Relaxed structures: Y2PTe

Films of Y2PTe with (11-20) faces were cut to different thicknesses. Each has the bulk's composition, and bare surfaces. Indices refer to the conventional cell of the ordered crystal (R-3m). The in-plane lattice was held at the bulk's, and all atoms relaxed.

The (11-20) surface of Y2PTe (R-3m), 4.1 Å film, relaxed in r2SCAN:
8
Lattice="7.4377 -0.0066 0 -2.2817 6.7704 0 0 0 15.0326" pbc="T T F"
Te 3.719 -0.003 6.044
P -1.141 3.385 6.577
Y 1.144 1.788 6.901
Y 4.012 4.976 6.901
Y 5.153 1.591 8.132
Y 0.003 5.173 8.132
P 0 0 8.455
Te 2.578 3.382 8.988

The (11-20) surface of Y2PTe (R-3m), 4.1 Å film, relaxed in PBEsol:
8
Lattice="7.3494 0 0 -2.2487 6.6726 0 0 0 15.0326" pbc="T T F"
Te 3.675 0 6.053
P -1.124 3.336 6.573
Y 1.141 1.76 6.895
Y 3.959 4.913 6.895
Y 5.084 1.577 8.137
Y 0.017 5.096 8.137
P 0 0 8.459
Te 2.55 3.336 8.98

The (11-20) surface of Y2PTe (R-3m), 6.1 Å film, relaxed in r2SCAN:
12
Lattice="7.4377 -0.0066 0 -2.2817 6.7704 0 0 0 17.0653" pbc="T T F"
Te 3.719 -0.003 6.247
P -1.141 3.385 6.512
Y 1.008 1.668 6.661
Y 4.148 5.095 6.661
P 0 0 8.533
Y 5.201 1.734 8.533
Te 2.578 3.382 8.533
Y -0.045 5.03 8.533
Y 1.008 1.668 10.405
Y 4.148 5.095 10.405
P -1.141 3.385 10.553
Te 3.719 -0.003 10.818

The (11-20) surface of Y2PTe (R-3m), 6.1 Å film, relaxed in PBEsol:
12
Lattice="7.3494 0 0 -2.2487 6.6726 0 0 0 17.0653" pbc="T T F"
Te 3.675 0 6.272
P -1.124 3.336 6.521
Y 1.013 1.651 6.677
Y 4.088 5.022 6.677
P 0 0 8.533
Y 5.141 1.713 8.533
Te 2.55 3.336 8.533
Y -0.04 4.959 8.533
Y 1.013 1.651 10.388
Y 4.088 5.022 10.388
P -1.124 3.336 10.545
Te 3.675 0 10.793

The (11-20) surface of Y2PTe (R-3m), 8.1 Å film, relaxed in r2SCAN:
16
Lattice="7.4377 -0.0066 0 -2.2817 6.7704 0 0 0 19.0979" pbc="T T F"
Te 3.719 -0.003 6.222
P -1.141 3.385 6.442
Y 1.027 1.668 6.714
Y 4.129 5.095 6.714
Y 5.254 1.758 8.419
Y -0.098 5.006 8.419
P 0 0 8.568
Te 2.578 3.382 8.563
Te 3.719 -0.003 10.535
P -1.141 3.385 10.53
Y 1.043 1.621 10.679
Y 4.113 5.143 10.679
Y 5.27 1.71 12.384
Y -0.114 5.054 12.384
P 0 0 12.656
Te 2.578 3.382 12.876

The (11-20) surface of Y2PTe (R-3m), 8.1 Å film, relaxed in PBEsol:
16
Lattice="7.3494 0 0 -2.2487 6.6726 0 0 0 19.0979" pbc="T T F"
Te 3.675 0 6.261
P -1.124 3.336 6.465
Y 1.029 1.645 6.753
Y 4.072 5.027 6.753
Y 5.189 1.736 8.436
Y -0.088 4.936 8.436
P 0 0 8.591
Te 2.55 3.336 8.597
Te 3.675 0 10.501
P -1.124 3.336 10.507
Y 1.036 1.6 10.662
Y 4.064 5.073 10.662
Y 5.196 1.691 12.345
Y -0.096 4.981 12.345
P 0 0 12.633
Te 2.55 3.336 12.837
